Relaxed structures: MoS2

One point defect at a time was put into MoS2: Mo-on-S antisite; Mo vacancy; Li interstitial. The perfect cell has 24 atoms. Its lattice was held, and the atoms relaxed.

A neutral Mo-on-S antisite in MoS2 (P63/mmc), 24-atom cell, spin-polarized, relaxed in r2SCAN+rVV10:
{"group": "P3m1", "cell": {"a": 6.346, "c": 12.435}, "sites": [["Mo", "1a", 0, 0, 0.2541], ["Mo", "1a", 0, 0, 0.5864], ["Mo", "1b", "1/3", "2/3", 0.7475], ["Mo", "3d", 0.0008, 0.5004, 0.2563], ["Mo", "3d", 0.3302, 0.1651, 0.7479], ["S", "1a", 0, 0, 0.8715], ["S", "1b", "1/3", "2/3", 0.1305], ["S", "1b", "1/3", "2/3", 0.3812], ["S", "3d", 0.0013, 0.5007, 0.8726], ["S", "3d", 0.0048, 0.5024, 0.6213], ["S", "3d", 0.3299, 0.1649, 0.3813], ["S", "3d", 0.3346, 0.1673, 0.1302]]}

A neutral Mo-on-S antisite in MoS2 (P63/mmc), 24-atom cell, spin-polarized, relaxed in rVV10:
{"group": "P3m1", "cell": {"a": 6.43, "c": 12.423}, "sites": [["Mo", "1a", 0, 0, 0.2528], ["Mo", "1a", 0, 0, 0.5864], ["Mo", "1b", "1/3", "2/3", 0.7487], ["Mo", "3d", 0.0008, 0.5004, 0.2551], ["Mo", "3d", 0.3295, 0.1648, 0.7489], ["S", "1a", 0, 0, 0.8746], ["S", "1b", "1/3", "2/3", 0.1275], ["S", "1b", "1/3", "2/3", 0.3818], ["S", "3d", 0.0013, 0.5007, 0.8755], ["S", "3d", 0.0049, 0.5025, 0.6206], ["S", "3d", 0.3297, 0.1649, 0.3821], ["S", "3d", 0.3346, 0.1673, 0.1272]]}

A neutral Mo vacancy in MoS2 (P63/mmc), 24-atom cell, spin-polarized, relaxed in r2SCAN+rVV10:
{"group": "P-6m2", "cell": {"a": 6.346, "c": 12.435}, "sites": [["Mo", "1d", "1/3", "2/3", 0.5], ["Mo", "3j", 0.5041, 0.0083, 0], ["Mo", "3k", 0.3334, 0.1667, 0.5], ["S", "2g", 0, 0, 0.3749], ["S", "2h", "1/3", "2/3", 0.1232], ["S", "6n", 0.337, 0.1685, 0.1238], ["S", "6n", 0.5, 0, 0.3748]]}

A neutral Mo vacancy in MoS2 (P63/mmc), 24-atom cell, spin-polarized, relaxed in rVV10:
{"group": "P-6m2", "cell": {"a": 6.43, "c": 12.423}, "sites": [["Mo", "1d", "1/3", "2/3", 0.5], ["Mo", "3j", 0.5037, 0.0075, 0], ["Mo", "3k", 0.3334, 0.1667, 0.5], ["S", "2g", 0, 0, 0.3731], ["S", "2h", "1/3", "2/3", 0.1251], ["S", "6n", 0, 0.5, 0.3731], ["S", "6n", 0.3364, 0.1682, 0.1254]]}

A neutral Li interstitial in MoS2 (P63/mmc), 24-atom cell, relaxed in r2SCAN+rVV10:
{"group": "P-3m1", "cell": {"a": 6.346, "c": 12.435}, "sites": [["Li", "1b", 0, 0, 0.5], ["Mo", "2c", 0, 0, 0.2438], ["Mo", "6i", 0.0045, 0.5023, 0.2443], ["S", "2d", "1/3", "2/3", 0.1176], ["S", "2d", "1/3", "2/3", 0.3715], ["S", "6i", 0.1668, 0.3337, 0.8808], ["S", "6i", 0.1682, 0.3364, 0.6309]]}

A neutral Li interstitial in MoS2 (P63/mmc), 24-atom cell, relaxed in rVV10:
{"group": "P-3m1", "cell": {"a": 6.43, "c": 12.423}, "sites": [["Li", "1b", 0, 0, 0.5], ["Mo", "2c", 0, 0, 0.2436], ["Mo", "6i", 0.0044, 0.5022, 0.2442], ["S", "2d", "1/3", "2/3", 0.1158], ["S", "2d", "1/3", "2/3", 0.3733], ["S", "6i", 0.1668, 0.3337, 0.8827], ["S", "6i", 0.1684, 0.3368, 0.6292]]}
